Relaxed structures: Hg5S4Te

The amount of As in Hg5S4Te was varied, by putting it in place of one S atom (site 2 of 2) in cells of 20 and 10 atoms. In each cell the atoms and the lattice relaxed.

Hg5S4Te (I-4m2), relaxed in PBEsol+D3(BJ) (SIESTA):
{"group": "I-4m2", "cell": {"a": 4.261, "c": 29.615}, "sites": [["Hg", "2a", 0, 0, 0], ["Hg", "4e", 0, 0, 0.1892], ["Hg", "4e", 0, 0, 0.4057], ["S", "4f", 0, 0.5, 0.1418], ["S", "4f", 0, 0.5, 0.5472], ["Te", "2d", 0, 0.5, 0.75]]}

As substituting for S (site 2 of 2) in Hg5S4Te (I-4m2), 12.5% As, relaxed in r2SCAN (VASP):
20
Lattice="-4.2823 4.2835 0 -4.2797 -4.2809 0 2.1399 2.1404 15.3501" pbc="T T T"
Hg -4.278 0.025 0.016
Hg -4.285 4.26 0.016
S -4.28 -2.14 1.462
As -4.282 2.142 1.456
Hg -6.399 2.146 2.878
Hg -2.165 2.139 2.878
S -6.422 0.002 4.44
S -2.141 0.001 4.445
Hg -4.285 0.017 5.839
Hg -4.279 4.268 5.839
Te -4.282 2.142 7.702
Te -0.001 2.141 7.674
Hg -2.15 -2.123 9.528
Hg -2.131 2.124 9.528
S -2.142 4.283 10.927
S -2.141 0.001 10.965
Hg -4.303 0.004 12.45
Hg -4.26 4.28 12.45
S -4.282 2.142 13.831
S -0.001 2.141 13.826

As substituting for S (site 2 of 2) in Hg5S4Te (I-4m2), 12.5% As, relaxed in PBEsol (Quantum ESPRESSO):
20
Lattice="-4.2405 4.241 0 -4.2373 -4.2378 0 2.1187 2.1189 15.2451" pbc="T T T"
Hg -4.236 0.011 0.004
Hg -4.243 4.232 0.004
As -4.24 2.121 1.444
S -4.238 -2.118 1.451
Hg -6.349 2.124 2.871
Hg -2.131 2.118 2.871
S -6.358 0.002 4.403
S -2.119 0.001 4.408
Hg -4.242 0.018 5.79
Hg -4.238 4.224 5.79
Te -0.001 2.12 7.62
Te -4.24 2.121 7.651
Hg -2.13 -2.103 9.473
Hg -2.109 2.105 9.473
S -2.119 0.001 10.896
S -2.121 4.24 10.86
Hg -4.259 0.005 12.362
Hg -4.22 4.238 12.362
S -4.24 2.121 13.741
S -0.001 2.12 13.735

As substituting for S (site 2 of 2) in Hg5S4Te (I-4m2), 12.5% As, relaxed in PBEsol+D3(BJ) (SIESTA):
20
Lattice="-4.2219 4.2244 0 -4.2197 -4.2221 0 2.1098 2.1111 15.2015" pbc="T T T"
S -4.22 -2.11 1.446
As -4.221 2.113 1.434
Hg -2.108 -2.104 2.875
Hg -2.112 2.105 2.875
S -6.331 0.002 4.372
S -2.11 0.001 4.389
Hg -4.229 0.04 5.765
Hg -4.213 4.185 5.765
Te -4.22 -2.11 7.579
Te -4.221 2.113 7.648
Hg -2.144 -2.074 9.457
Hg -2.077 2.075 9.457
S -2.112 4.224 10.817
S -2.11 0.001 10.898
Hg -4.263 0.011 12.323
Hg -4.179 4.214 12.323
S -4.221 2.113 13.716
S -0.001 2.112 13.696
Hg -2.119 -2.103 15.191
Hg -2.102 2.104 15.191

As substituting for S (site 2 of 2) in Hg5S4Te (I-4m2), 25% As, relaxed in r2SCAN (VASP):
10
Lattice="0 -4.1732 0 -4.2579 0 0 2.129 -2.0866 -15.9127" pbc="T T T"
As -2.129 -4.173 -14.393
Hg 0 -4.173 -12.894
S 0 -2.087 -11.238
Hg -2.129 -2.087 -9.844
Te -2.129 -4.173 -7.9
Hg 0 -4.173 -6.05
S 0 -2.087 -4.577
Hg -2.129 -2.087 -3.059
S -2.129 -4.173 -1.608
Hg 0 -4.173 -0.045

As substituting for S (site 2 of 2) in Hg5S4Te (I-4m2), 25% As, relaxed in PBEsol (Quantum ESPRESSO):
10
Lattice="0 -4.1401 0 -4.2118 0 0 2.1059 -2.0701 -15.7983" pbc="T T T"
As -2.106 -4.14 -14.293
Hg 0 -4.14 -12.78
S 0 -2.07 -11.164
Hg -2.106 -2.07 -9.777
Te -2.106 -4.14 -7.844
Hg 0 -4.14 -5.993
S 0 -2.07 -4.541
Hg -2.106 -2.07 -3.037
S -2.106 -4.14 -1.599
Hg 0 -4.14 -0.064

As substituting for S (site 2 of 2) in Hg5S4Te (I-4m2), 25% As, relaxed in PBEsol+D3(BJ) (SIESTA):
10
Lattice="0 -4.0611 0 -4.1902 0 0 2.0951 -2.0305 -15.9865" pbc="T T T"
As -2.095 -4.061 -14.452
Hg 0 -4.061 -12.911
S 0 -2.031 -11.289
Hg -2.095 -2.031 -9.903
Te -2.095 -4.061 -7.927
Hg 0 -4.061 -6.068
S 0 -2.031 -4.58
Hg -2.095 -2.031 -3.096
S -2.095 -4.061 -1.609
Hg 0 -4.061 -0.104
